LiBaNiF6 (P-31c)

The starting structure is that of LiCaCoF6 (P-31c), with Co replaced by Ni, and Ca replaced by Ba.

VASP relaxed the atoms and the lattice in PBE+U, with PBE PAW potentials (Li_sv, F, Ni_pv, Ba_sv_GW), a 520 eV cutoff, Gaussian smearing of 0.05 eV, U = 6.2 eV on Ni d and 5×5×2 k-points along the computed cell's own vectors. r2SCAN was run once at that geometry, with no U, from the same starting spins. The spins are collinear and spin–orbit coupling is left out, so no moment has an orbital part. An atom's moment is the part within a sphere round it, so the atoms' moments needn't add up to the cell's. In a test, such moments on V to Ni lay typically 0.2 to 0.4 μB from measured ordered moments. In a test, a search of spin orders like the one below ended with antiparallel spins for three in four known antiferromagnets, and with parallel ones for seven in eight ferromagnets.

Computing times, on virtual CPUs of a shared server
Method | k-points | Work | Runs | Total CPU time
PBE+U (VASP) | 5×5×2 | 1 cell of 18 atoms, relaxed | 14 | 9.1 h
r2SCAN (VASP) | 5×5×2 | 1 cell of 18 atoms, fixed geometry | 1 | 2.2 h
A total includes any relaxation, mostly from another method's geometry, and further runs for band edges, spin states, other properties or references, whose cells and meshes can differ.

The PBE+U formation energy is against the pure elements, each relaxed by the same method but with no U on Ni. It includes the fitted corrections of Wang et al. (2021) that the Materials Project uses: −0.462 eV for each F and −2.541 eV for each Ni. In a test on known compounds, such values lay typically 0.05 eV per atom from measured enthalpies, and over 0.18 in one case of ten. It doesn't show whether the crystal is stable against other compounds.

The crystal is trigonal, P-31c (No. 163), with a = 5.301 Å, c = 11.084 Å. These and the sites are of the conventional cell, and the computed one has 18 atoms.

Element | Site | Position | Spin moment in PBE+U (μB) | Spin moment in r2SCAN (μB)
Li | 2d | 2/3, 1/3, 1/4 | 0.00 | 0.00
F | 12i | 0.0209, 0.3861, 0.1514 | 0.10 | 0.00
Ni | 2c | 1/3, 2/3, 1/4 | 2.33 | 1.01
Ba | 2b | 0, 0, 0 | 0.01 | 0.00

Net spin moment of the 18-atom cell: PBE+U gives 6.00 μB, r2SCAN gives 2.00 μB
Formation energy: PBE+U gives −3.011 eV/atom
Volume: PBE+U gives 14.98 Å³ per atom

In PBE+U the state given has parallel spins, and a gap at the computed k-points. Its spins started with sizes of 1 μB on Ni. The crystal was first relaxed from a start with parallel spins, and one other pattern of signs was then tried at that geometry. The first state was taken further. The other had antiparallel spins that cancel, and lay 20 meV per atom of Ni above it. An order that wasn't tried may lie lower. While the symmetry was kept, the lowest of these states had partly filled d levels and no gap. So it was relaxed again with no symmetry, which lets the d orbitals fill otherwise. That lowered it by 43 meV per atom, and gave the structure and values here. The orders weren't compared again. Any distortions of under 0.02 Å were then averaged out. r2SCAN reached another spin state than PBE+U did.